Relaxed structures from a DFT study of Al on In's site in InAs (F-43m); neutral

They can include metastable forms, forms that only their symmetry keeps from distorting, and reference structures, such as a clean host or a free molecule. Many lattices were held, and may come from another functional.

A supercell with the defect (1 Al, 32 As and 31 In atoms), relaxed in r2SCAN:
64
Lattice="0 12.2627 0 -12.2627 0 0 0 0 12.2627" pbc="T T T"
In -9.228 3.034 0.002
In -3.036 3.034 -0.001
In -6.132 6.131 0
In -0.001 6.13 0.001
In -9.228 9.226 0
In -3.036 9.227 0.002
In -6.133 12.261 0.001
Al -0.001 12.261 0.001
As -10.82 1.443 1.441
As -1.442 10.821 1.442
As -4.597 1.533 1.531
As -7.678 4.585 1.524
As -1.532 4.597 1.531
As -10.73 7.666 1.531
As -4.583 7.68 1.524
As -7.665 10.732 1.532
In -9.229 0.001 3.036
In 0 3.034 3.036
In -0.002 9.226 3.036
In -3.036 12.261 3.036
In -6.136 3.064 3.065
In -9.199 6.128 3.065
In -3.065 6.134 3.065
In -6.129 9.198 3.065
As -7.679 1.526 4.583
As -1.531 1.532 4.596
As -10.737 4.584 4.582
As -4.597 4.598 4.597
As -7.664 7.666 4.597
As -1.524 7.68 4.583
As -10.73 10.732 4.596
As -4.583 10.739 4.583
In -6.132 -0.001 6.132
In -9.2 3.063 6.129
In -3.065 3.063 6.135
In -6.132 6.13 6.133
In -0.001 6.13 6.132
In -9.199 9.198 6.135
In -3.065 9.198 6.129
In -0.002 12.261 6.132
As -10.731 1.532 7.665
As -4.583 1.526 7.678
As -7.665 4.598 7.664
As -1.524 4.584 7.679
As -10.737 7.68 7.678
As -4.597 7.666 7.664
As -7.678 10.739 7.679
As -1.532 10.731 7.665
In -3.036 0.001 9.228
In -0.002 3.034 9.229
In -6.13 3.063 9.199
In -9.199 6.134 9.2
In -3.065 6.128 9.199
In -6.135 9.198 9.199
In 0 9.226 9.229
In -9.229 12.261 9.228
As -7.665 1.532 10.73
As -10.73 4.598 10.73
As -4.583 4.584 10.737
As -7.678 7.68 10.737
As -1.531 7.666 10.73
As -4.596 10.732 10.73
As -1.441 1.443 10.82
As -10.82 10.821 10.82

A supercell with the defect (1 Al, 108 As and 107 In atoms), relaxed in r2SCAN:
216
Lattice="0 18.3941 0 -18.3941 0 0 0 0 18.3941" pbc="T T T"
In -12.264 0.001 -0.001
In -6.13 0 0
In -15.363 3.031 0.001
In -3.031 3.03 0
In -9.197 3.064 0
In -12.276 6.118 0.002
In 0.001 6.13 -0.001
In -15.33 9.197 0
In -9.197 9.197 -0.001
In -3.063 9.197 0
In -6.117 12.277 0.002
In 0 12.264 0
In -9.197 15.331 0
In -15.363 15.364 0.001
In -3.03 15.364 0
As -16.955 1.439 1.44
As -1.437 16.957 1.437
As -10.731 1.532 1.533
As -4.596 1.531 1.532
As -13.82 4.574 1.526
As -7.662 4.596 1.531
As -1.531 4.596 1.531
As -16.862 7.663 1.532
As -10.736 7.658 1.528
As -4.597 7.662 1.532
As -13.798 10.732 1.531
As -7.658 10.736 1.529
As -1.533 10.731 1.533
As -16.863 13.798 1.532
As -10.732 13.797 1.532
As -4.574 13.82 1.526
As -13.798 16.863 1.531
As -7.663 16.861 1.533
In -15.364 0 3.031
In -3.03 -0.001 3.03
In -0.001 3.03 3.031
In -0.001 15.364 3.03
In -9.197 0 3.063
In -12.27 3.063 3.063
In -6.129 3.064 3.065
In -15.332 6.124 3.063
In -9.198 6.13 3.062
In -3.064 6.129 3.064
In -12.264 9.196 3.062
In -6.13 9.198 3.063
In 0 9.197 3.063
In -15.33 12.265 3.065
In -9.196 12.264 3.063
In -3.062 12.27 3.062
In -12.265 15.33 3.064
In -6.124 15.331 3.063
As -13.82 1.525 4.574
As -7.663 1.531 4.597
As -1.532 1.531 4.596
As -16.869 4.574 4.574
As -10.733 4.595 4.595
As -4.598 4.598 4.598
As -13.799 7.661 4.595
As -7.664 7.664 4.596
As -1.531 7.662 4.597
As -16.863 10.731 4.597
As -10.73 10.73 4.596
As -4.595 10.733 4.595
As -13.796 13.796 4.598
As -7.661 13.799 4.595
As -1.526 13.82 4.574
As -16.863 16.862 4.596
As -10.732 16.863 4.597
As -4.574 16.869 4.574
In -12.277 0.003 6.117
In 0 0 6.13
In -15.332 3.063 6.124
In -9.198 3.063 6.13
In -3.065 3.064 6.129
In -18.391 6.117 6.117
In -12.264 6.13 6.129
In -6.131 6.131 6.131
In -15.331 9.196 6.13
In -9.197 9.197 6.13
In -3.063 9.198 6.13
In -12.263 12.263 6.131
In -6.129 12.265 6.13
In -0.002 12.277 6.117
In -15.33 15.33 6.129
In -9.196 15.331 6.13
In -3.062 15.332 6.124
In -6.117 18.392 6.117
As -16.862 1.532 7.663
As -10.737 1.529 7.658
As -4.597 1.531 7.663
As -13.8 4.595 7.661
As -7.664 4.596 7.664
As -1.531 4.596 7.662
As -16.865 7.657 7.658
As -10.731 7.663 7.663
As -4.596 7.664 7.664
As -13.798 10.73 7.664
As -7.663 10.731 7.663
As -1.529 10.736 7.658
As -16.863 13.797 7.663
As -10.73 13.798 7.664
As -4.595 13.799 7.661
As -13.798 16.863 7.662
As -7.658 16.866 7.658
As -1.533 16.861 7.663
In -15.33 0 9.197
In -9.197 0.001 9.197
In -3.063 0 9.197
In -12.264 3.063 9.196
In -6.13 3.063 9.198
In 0 3.064 9.197
In -15.331 6.13 9.196
In -9.197 6.13 9.197
In -3.062 6.13 9.198
In -12.264 9.197 9.197
In -6.13 9.197 9.197
In 0.001 9.197 9.197
In -15.331 12.264 9.198
In -9.197 12.264 9.197
In -3.063 12.264 9.196
In -12.264 15.332 9.198
In -6.13 15.331 9.196
In 0 15.331 9.197
As -13.798 1.531 10.732
As -7.658 1.529 10.737
As -1.533 1.532 10.731
As -16.863 4.596 10.732
As -10.73 4.596 10.73
As -4.595 4.595 10.733
As -13.798 7.664 10.73
As -7.663 7.663 10.731
As -1.528 7.658 10.736
As -16.865 10.736 10.737
As -10.731 10.731 10.731
As -4.596 10.73 10.73
As -13.799 13.799 10.733
As -7.664 13.798 10.73
As -1.532 13.797 10.732
As -16.862 16.861 10.731
As -10.736 16.866 10.736
As -4.597 16.863 10.732
In -6.117 0.003 12.277
In 0.001 0.001 12.264
In -15.329 3.065 12.265
In -9.196 3.063 12.264
In -3.063 3.062 12.27
In -12.263 6.131 12.263
In -6.129 6.13 12.265
In -0.002 6.118 12.276
In -15.331 9.198 12.264
In -9.197 9.197 12.264
In -3.063 9.196 12.264
In -18.391 12.277 12.277
In -12.264 12.265 12.265
In -6.131 12.263 12.263
In -15.332 15.331 12.27
In -9.198 15.332 12.264
In -3.064 15.33 12.265
In -12.276 18.392 12.277
As -16.863 1.531 13.799
As -10.732 1.531 13.798
As -4.574 1.525 13.821
As -13.796 4.598 13.796
As -7.661 4.595 13.8
As -1.526 4.574 13.82
As -16.863 7.662 13.798
As -10.73 7.664 13.798
As -4.595 7.661 13.799
As -13.8 10.733 13.8
As -7.664 10.73 13.798
As -1.532 10.732 13.798
As -16.869 13.82 13.82
As -10.733 13.799 13.799
As -4.598 13.796 13.796
As -13.82 16.868 13.82
As -7.662 16.863 13.798
As -1.531 16.863 13.798
In -9.197 0 15.33
In -12.265 3.064 15.33
In -6.124 3.062 15.332
In -15.33 6.129 15.329
In -9.196 6.13 15.331
In -3.062 6.124 15.332
In -12.264 9.198 15.331
In -6.13 9.196 15.331
In 0 9.197 15.33
In -15.332 12.27 15.332
In -9.198 12.265 15.331
In -3.065 12.265 15.329
In -12.27 15.331 15.332
In -6.129 15.33 15.33
In -15.363 -0.001 15.363
In -3.03 0 15.364
In -0.001 3.031 15.363
In -0.001 15.363 15.363
As -13.799 1.531 16.863
As -7.663 1.532 16.862
As -16.863 4.595 16.863
As -10.732 4.596 16.863
As -4.574 4.573 16.869
As -13.798 7.662 16.863
As -7.658 7.657 16.865
As -1.533 7.663 16.862
As -16.862 10.731 16.862
As -10.737 10.736 16.865
As -4.597 10.731 16.863
As -13.821 13.82 16.869
As -7.663 13.798 16.863
As -1.532 13.798 16.863
As -10.731 16.862 16.862
As -4.596 16.862 16.863
As -1.44 1.439 16.955
As -16.955 16.953 16.955
Al -18.392 0.002 18.392
In -6.117 6.117 18.392
In -12.277 12.277 18.391

A supercell with the defect (1 Al, 32 As and 31 In atoms), relaxed in HSE06 with r2SCAN's correction to the forces for the k-mesh:
64
Lattice="0 12.2189 0 -12.2189 0 0 0 0 12.2189" pbc="T T T"
In -6.111 -0.001 0.001
In -9.193 3.026 0.001
In -3.027 3.025 0
In -6.11 6.109 0
In -0.001 6.108 0
In -9.193 9.192 0
In -3.028 9.192 0
Al -0.002 12.216 0.002
As -10.776 1.443 1.442
As -1.444 10.775 1.444
As -4.581 1.527 1.525
As -7.65 4.569 1.519
As -1.526 4.581 1.526
As -10.692 7.638 1.525
As -4.568 7.651 1.52
As -7.638 10.693 1.526
In -9.194 0.001 3.027
In -3.028 0 3.027
In 0 3.025 3.027
In 0 9.191 3.027
In -6.114 3.053 3.054
In -9.166 6.106 3.054
In -3.054 6.112 3.054
In -6.107 9.165 3.054
As -7.651 1.521 4.568
As -1.526 1.527 4.58
As -10.698 4.569 4.567
As -4.58 4.582 4.581
As -7.637 7.638 4.581
As -1.519 7.651 4.568
As -10.692 10.693 4.58
As -4.568 10.7 4.568
In -6.11 0 6.11
In -9.166 3.053 6.108
In -3.054 3.053 6.113
In -6.11 6.109 6.11
In 0 6.109 6.11
In -9.166 9.165 6.113
In -3.054 9.165 6.107
In -0.001 12.217 6.11
As -10.692 1.527 7.637
As -7.636 4.582 7.637
As -4.581 7.638 7.637
As -1.526 10.693 7.638
As -4.567 1.521 7.65
As -1.519 4.568 7.651
As -10.698 7.651 7.651
As -7.651 10.7 7.65
In -9.194 -0.001 9.193
In -3.027 0 9.193
In 0 3.025 9.194
In -6.107 3.052 9.167
In -9.165 6.111 9.166
In -3.054 6.106 9.166
In -6.113 9.165 9.166
In 0 9.191 9.193
As -7.638 1.527 10.692
As -10.691 4.582 10.692
As -4.567 4.569 10.698
As -1.526 7.638 10.692
As -7.65 7.652 10.698
As -4.58 10.694 10.691
As -1.442 1.443 10.775
As -10.775 10.776 10.775

A supercell with the defect (1 Al, 32 As and 31 In atoms), relaxed in PBEsol with r2SCAN's correction to the forces for the k-mesh:
64
Lattice="0 12.2452 0 -12.2452 0 0 0 0 12.2452" pbc="T T T"
In -9.214 3.03 0.004
In -3.032 3.03 -0.001
In -6.122 6.125 0.002
In -9.215 9.213 0.001
In -3.033 9.213 0.003
Al -0.001 12.244 0.001
As -10.802 1.443 1.443
As -1.442 10.802 1.443
As -4.591 1.53 1.528
As -7.667 4.578 1.522
As -1.528 4.591 1.528
As -10.716 7.653 1.528
As -4.576 7.669 1.525
As -7.653 10.717 1.528
In -9.214 0.001 3.032
In 0.001 3.03 3.032
In -0.003 9.211 3.031
In -3.034 12.243 3.031
In -6.127 3.059 3.06
In -9.187 6.118 3.061
In -3.059 6.123 3.061
In -6.121 9.186 3.062
As -7.668 1.523 4.578
As -1.53 1.529 4.589
As -10.723 4.578 4.578
As -4.591 4.59 4.59
As -7.654 7.654 4.59
As -1.522 7.668 4.578
As -10.714 10.714 4.588
As -4.578 10.724 4.579
In -6.123 0.002 6.125
In -9.186 3.06 6.121
In -3.06 3.059 6.126
In -6.122 6.122 6.121
In 0 6.123 6.125
In -9.185 9.184 6.126
In -3.061 9.185 6.122
In 0 12.243 6.12
As -10.716 1.529 7.653
As -4.576 1.525 7.669
As -7.652 4.593 7.652
As -1.522 4.578 7.668
As -10.721 7.669 7.669
As -4.592 7.654 7.653
As -7.667 10.723 7.667
As -1.529 10.716 7.654
In -3.031 0.002 9.214
In -0.003 3.029 9.214
In -6.121 3.062 9.187
In -9.185 6.125 9.186
In -3.061 6.119 9.186
In -6.126 9.184 9.186
In 0.001 9.214 9.216
In -9.216 12.241 9.214
As -7.656 1.531 10.713
As -10.714 4.589 10.713
As -4.577 4.579 10.724
As -7.667 7.669 10.723
As -1.53 7.655 10.715
As -4.59 10.716 10.714
As -1.442 1.443 10.803
As -10.802 10.802 10.803
In -6.124 0 12.242
In 0 6.121 12.242
